Relaxed structures: LaVSe4

In LaVSe4, every Se atom was replaced by S or Te. Each began in the structure of LaVSe4, and the atoms and the lattice relaxed within its symmetry.

LaVS4 (P2/m), held on the lattice of LaVSe4, spin-polarized, relaxed in PBE+D3(BJ) (VASP):
{"group": "P2/m", "cell": {"a": 5.028, "b": 3.969, "c": 7.482, "beta": 101.88}, "sites": [["La", "1a", 0, 0, 0], ["S", "2m", 0.2882, 0, 0.4318], ["S", "2n", 0.2308, 0.5, 0.8093], ["V", "1f", 0, 0.5, 0.5]]}
